Relaxed structures: Zr5TiN6

One point defect at a time was put into Zr5TiN6: N vacancy (site 1 of 3); Ti-on-Zr antisite (site 1 of 3); N interstitial. The perfect cell has 36 atoms. Its lattice was held, and the atoms relaxed.

Zr5TiN6 (P-3m1), relaxed in r2SCAN+D3(BJ)-ATM:
{"group": "P-3m1", "cell": {"a": 3.201, "c": 15.638}, "sites": [["N", "2c", 0, 0, 0.2439], ["N", "2d", "1/3", "2/3", 0.4146], ["N", "2d", "1/3", "2/3", 0.9249], ["Ti", "1a", 0, 0, 0], ["Zr", "1b", 0, 0, 0.5], ["Zr", "2d", "1/3", "2/3", 0.1585], ["Zr", "2d", "1/3", "2/3", 0.67]]}

A neutral N vacancy (site 1 of 3) in Zr5TiN6 (P-3m1), 36-atom cell, relaxed in r2SCAN:
{"group": "P31m", "cell": {"a": 5.557, "c": 15.665}, "sites": [["N", "1a", 0, 0, 0.7562], ["N", "2b", "1/3", "2/3", 0.244], ["N", "2b", "1/3", "2/3", 0.7565], ["N", "3c", 0, 0.3318, 0.585], ["N", "3c", 0, 0.3328, 0.074], ["N", "3c", 0, 0.6673, 0.4159], ["N", "3c", 0, 0.6684, 0.9244], ["Ti", "1a", 0, 0, 0.0025], ["Ti", "2b", "1/3", "2/3", 0.0012], ["Zr", "1a", 0, 0, 0.4993], ["Zr", "2b", "1/3", "2/3", 0.4993], ["Zr", "3c", 0, 0.3337, 0.8404], ["Zr", "3c", 0, 0.3429, 0.3306], ["Zr", "3c", 0, 0.6557, 0.1575], ["Zr", "3c", 0, 0.6658, 0.6709]]}

A neutral N vacancy (site 1 of 3) in Zr5TiN6 (P-3m1), 36-atom cell, relaxed in PBEsol:
{"group": "P31m", "cell": {"a": 5.515, "c": 15.558}, "sites": [["N", "1a", 0, 0, 0.7561], ["N", "2b", "1/3", "2/3", 0.2439], ["N", "2b", "1/3", "2/3", 0.7564], ["N", "3c", 0, 0.3317, 0.5852], ["N", "3c", 0, 0.3323, 0.0741], ["N", "3c", 0, 0.6678, 0.4153], ["N", "3c", 0, 0.6685, 0.925], ["Ti", "1a", 0, 0, 0.0025], ["Ti", "2b", "1/3", "2/3", 0.0005], ["Zr", "1a", 0, 0, 0.499], ["Zr", "2b", "1/3", "2/3", 0.4997], ["Zr", "3c", 0, 0.3335, 0.8406], ["Zr", "3c", 0, 0.3447, 0.331], ["Zr", "3c", 0, 0.6544, 0.1572], ["Zr", "3c", 0, 0.666, 0.6709]]}

A neutral N vacancy (site 1 of 3) in Zr5TiN6 (P-3m1), 36-atom cell, relaxed in r2SCAN+D3(BJ)-ATM:
{"group": "P31m", "cell": {"a": 5.545, "c": 15.638}, "sites": [["N", "1a", 0, 0, 0.2438], ["N", "2b", "1/3", "2/3", 0.2435], ["N", "2b", "1/3", "2/3", 0.7561], ["N", "3c", 0, 0.3318, 0.415], ["N", "3c", 0, 0.3329, 0.926], ["N", "3c", 0, 0.6673, 0.5842], ["N", "3c", 0, 0.6685, 0.0754], ["Ti", "1a", 0, 0, 0.9976], ["Ti", "2b", "1/3", "2/3", 0.9988], ["Zr", "1a", 0, 0, 0.5007], ["Zr", "2b", "1/3", "2/3", 0.5007], ["Zr", "3c", 0, 0.3338, 0.1596], ["Zr", "3c", 0, 0.3425, 0.6695], ["Zr", "3c", 0, 0.6561, 0.8425], ["Zr", "3c", 0, 0.6657, 0.3291]]}

A neutral Ti-on-Zr antisite (site 1 of 3) in Zr5TiN6 (P-3m1), 36-atom cell, relaxed in r2SCAN:
{"group": "P31m", "cell": {"a": 5.557, "c": 15.665}, "sites": [["N", "1a", 0, 0, 0.4124], ["N", "1a", 0, 0, 0.9259], ["N", "2b", "1/3", "2/3", 0.4134], ["N", "2b", "1/3", "2/3", 0.9263], ["N", "3c", 0, 0.329, 0.2414], ["N", "3c", 0, 0.3343, 0.7565], ["N", "3c", 0, 0.666, 0.5845], ["N", "3c", 0, 0.6757, 0.078], ["Ti", "1a", 0, 0, 0.1643], ["Ti", "3c", 0, 0.3178, 0.002], ["Zr", "1a", 0, 0, 0.6691], ["Zr", "2b", "1/3", "2/3", 0.1573], ["Zr", "2b", "1/3", "2/3", 0.6699], ["Zr", "3c", 0, 0.3334, 0.4993], ["Zr", "3c", 0, 0.6667, 0.3274], ["Zr", "3c", 0, 0.6686, 0.8424]]}

A neutral Ti-on-Zr antisite (site 1 of 3) in Zr5TiN6 (P-3m1), 36-atom cell, relaxed in PBEsol:
{"group": "P31m", "cell": {"a": 5.515, "c": 15.558}, "sites": [["N", "1a", 0, 0, 0.4124], ["N", "1a", 0, 0, 0.9267], ["N", "2b", "1/3", "2/3", 0.4132], ["N", "2b", "1/3", "2/3", 0.927], ["N", "3c", 0, 0.3275, 0.2412], ["N", "3c", 0, 0.3339, 0.7565], ["N", "3c", 0, 0.6663, 0.5847], ["N", "3c", 0, 0.6756, 0.0777], ["Ti", "1a", 0, 0, 0.1616], ["Ti", "3c", 0, 0.3232, 0.0021], ["Zr", "1a", 0, 0, 0.6698], ["Zr", "2b", "1/3", "2/3", 0.1578], ["Zr", "2b", "1/3", "2/3", 0.6701], ["Zr", "3c", 0, 0.3332, 0.499], ["Zr", "3c", 0, 0.6671, 0.3275], ["Zr", "3c", 0, 0.6674, 0.8423]]}

A neutral Ti-on-Zr antisite (site 1 of 3) in Zr5TiN6 (P-3m1), 36-atom cell, relaxed in r2SCAN+D3(BJ)-ATM:
{"group": "P31m", "cell": {"a": 5.545, "c": 15.638}, "sites": [["N", "1a", 0, 0, 0.0739], ["N", "1a", 0, 0, 0.5877], ["N", "2b", "1/3", "2/3", 0.0735], ["N", "2b", "1/3", "2/3", 0.5866], ["N", "3c", 0, 0.3288, 0.7587], ["N", "3c", 0, 0.3342, 0.2434], ["N", "3c", 0, 0.6661, 0.4154], ["N", "3c", 0, 0.6756, 0.9221], ["Ti", "1a", 0, 0, 0.8362], ["Ti", "3c", 0, 0.3188, 0.998], ["Zr", "1a", 0, 0, 0.3307], ["Zr", "2b", "1/3", "2/3", 0.33], ["Zr", "2b", "1/3", "2/3", 0.8427], ["Zr", "3c", 0, 0.3333, 0.5008], ["Zr", "3c", 0, 0.6667, 0.6726], ["Zr", "3c", 0, 0.6684, 0.1576]]}

A neutral N interstitial in Zr5TiN6 (P-3m1), 36-atom cell, relaxed in r2SCAN:
37
Lattice="4.8127 2.7786 0 0 5.5572 0 0 0 15.6654" pbc="T T T"
Ti 4.728 2.878 0.038
N 2.838 3.173 1.106
N 3.527 4.366 1.106
N 1.581 0.95 1.154
N 0.012 3.788 1.154
Zr 1.712 4.619 2.43
Zr 0.173 1.883 2.601
Zr 3.312 7.32 2.601
N 0.105 5.547 3.817
N 1.7 2.818 3.882
N 3.266 5.529 3.882
Zr 3.263 3.723 5.149
Zr 0.062 3.731 5.181
Zr 1.656 6.492 5.181
N 0.041 1.878 6.501
N 3.25 1.88 6.501
N 1.651 4.654 6.506
Zr 0.019 0.039 7.825
Zr 1.629 2.816 7.827
Zr 3.232 5.592 7.827
N 1.61 0.974 9.138
N 0.005 3.751 9.138
N 3.213 3.752 9.132
Zr 3.2 1.919 10.443
Zr 1.595 4.687 10.437
Zr 4.794 4.681 10.443
N 1.572 2.853 11.768
N 4.769 2.854 11.766
N 3.172 5.623 11.768
Zr 1.544 0.989 13.076
Zr 4.772 6.579 13.076
Zr 3.161 3.782 13.156
N 3.146 1.952 14.357
N 4.738 4.71 14.357
N 1.528 4.725 14.469
Ti 1.355 2.816 15.508
Ti 3.095 5.829 15.508

A neutral N interstitial in Zr5TiN6 (P-3m1), 36-atom cell, relaxed in PBEsol:
37
Lattice="4.7764 2.7577 0 0 5.5154 0 0 0 15.5576" pbc="T T T"
Ti 4.696 2.854 0.033
N 1.573 0.947 1.14
N 2.822 3.147 1.089
N 0.009 3.754 1.14
N 3.505 4.33 1.089
Zr 1.701 4.583 2.42
Zr 0.172 1.867 2.585
Zr 3.289 7.265 2.585
N 0.107 5.504 3.796
N 1.691 2.796 3.857
N 3.244 5.485 3.857
Zr 0.063 3.7 5.147
Zr 3.242 3.693 5.12
Zr 1.647 6.443 5.147
N 0.042 1.863 6.457
N 3.227 1.864 6.457
N 1.639 4.619 6.462
Zr 0.02 0.038 7.771
Zr 1.617 2.794 7.773
Zr 3.208 5.55 7.773
N 1.597 0.967 9.075
N 0.004 3.723 9.075
N 3.188 3.725 9.07
Zr 3.173 1.903 10.373
Zr 4.758 4.648 10.373
Zr 1.58 4.653 10.368
N 1.557 2.831 11.687
N 4.732 2.833 11.685
N 3.146 5.583 11.687
Zr 1.53 0.985 12.986
Zr 4.731 6.53 12.986
Zr 3.133 3.756 13.055
N 3.121 1.945 14.262
N 4.695 4.672 14.262
N 1.515 4.691 14.374
Ti 1.341 2.796 15.398
Ti 3.069 5.789 15.398

A neutral N interstitial in Zr5TiN6 (P-3m1), 36-atom cell, relaxed in r2SCAN+D3(BJ)-ATM:
37
Lattice="4.8019 2.7724 0 0 5.5447 0 0 0 15.6377" pbc="T T T"
Ti 4.717 2.871 0.036
N 1.578 0.948 1.15
N 2.832 3.165 1.104
N 0.011 3.779 1.15
N 3.52 4.357 1.104
Zr 1.707 4.609 2.425
Zr 0.173 1.879 2.596
Zr 3.304 7.303 2.596
N 0.105 5.534 3.81
N 1.697 2.812 3.875
N 3.258 5.516 3.875
Zr 3.257 3.714 5.14
Zr 0.062 3.722 5.172
Zr 1.653 6.477 5.172
N 0.041 1.874 6.49
N 3.243 1.875 6.49
N 1.647 4.644 6.495
Zr 0.019 0.039 7.811
Zr 1.625 2.81 7.814
Zr 3.225 5.58 7.814
N 1.606 0.972 9.122
N 0.005 3.743 9.122
N 3.205 3.744 9.116
Zr 3.192 1.914 10.425
Zr 1.591 4.676 10.42
Zr 4.783 4.67 10.425
N 1.568 2.846 11.748
N 4.758 2.848 11.746
N 3.164 5.611 11.748
Zr 1.541 0.987 13.054
Zr 3.153 3.774 13.132
Zr 4.761 6.564 13.054
N 3.139 1.95 14.333
N 4.726 4.699 14.333
N 1.525 4.714 14.445
Ti 1.353 2.808 15.479
Ti 3.089 5.816 15.479
